Monoclinic Hf4Ga3Si5 from first principles

Hf4Ga3Si5 was modelled from ScSi2 (Cmcm) by replacing 37.5% of the Si by Ga in an ordered pattern, then replacing Sc by Hf.

How was it computed?
Structure relaxed by r2SCAN in a DFT program. Relaxed separately: PBEsol and the machine-learned potential PET-OMat-S.

Computing times, on virtual CPUs of a shared AMD EPYC server
Method | k-points | One run
r2SCAN | 6×6×4 | 2 min on 1 CPU
PBEsol | 6×6×4 | 81 s on 1 CPU
r2SCAN+SOC | 6×6×4 | 1.8 min on 4 CPUs
HSE06 | 6×6×4 | 2.3 min on 6 CPUs
PET-OMat-S | n/a | under 1 s on 1 CPU
One run is the wall time to compute the 12-atom cell from scratch, at fixed geometry with those k-points, plus any analysis of its bands, orbitals and charges, which differs between methods.

The density of states is a broadened average over interpolated bands, and can be 20% or more from the value at the Fermi level itself.

Where are the atoms?
{"space_group": "Cm (No. 8)", "abc_angstrom": [7.46, 7.46, 7.465], "angles": [90, 104.51, 90], "sites": [["Ga", "2a", 0.3396, 0, 0.8852], ["Ga", "2a", 0.8528, 0, 0.8811], ["Si", "4b", 0.4011, 0.2528, 0.1055], ["Ga", "2a", 0.0023, 0, 0.5065], ["Si", "2a", 0.5001, 0, 0.5039], ["Si", "4b", 0.2501, 0.2499, 0.5008], ["Hf", "2a", 0.1824, 0, 0.2091], ["Hf", "2a", 0.6718, 0, 0.209], ["Hf", "4b", 0.0743, 0.2583, 0.7964]]}

What does the calculation predict?
Property | r2SCAN | PBEsol | PET-OMat-S
Formation energy (eV/atom) | −0.520 | −0.587 | −0.491
Volume per atom (Å³) | 16.76 | 16.44 | 17.00
Bulk modulus (GPa) | n/a | 132 | 119
Density of states within 0.4 eV of E_F (states/eV per atom) | 0.31 | 0.33 | n/a
Shear modulus (GPa) | n/a | 94 | 81

It has no band gap in r2SCAN, and the states at the Fermi level are mainly Hf d. It has none in HSE06 either.

What is known of its stability?
At 0 K, r2SCAN finds no imaginary vibration at the zone centre.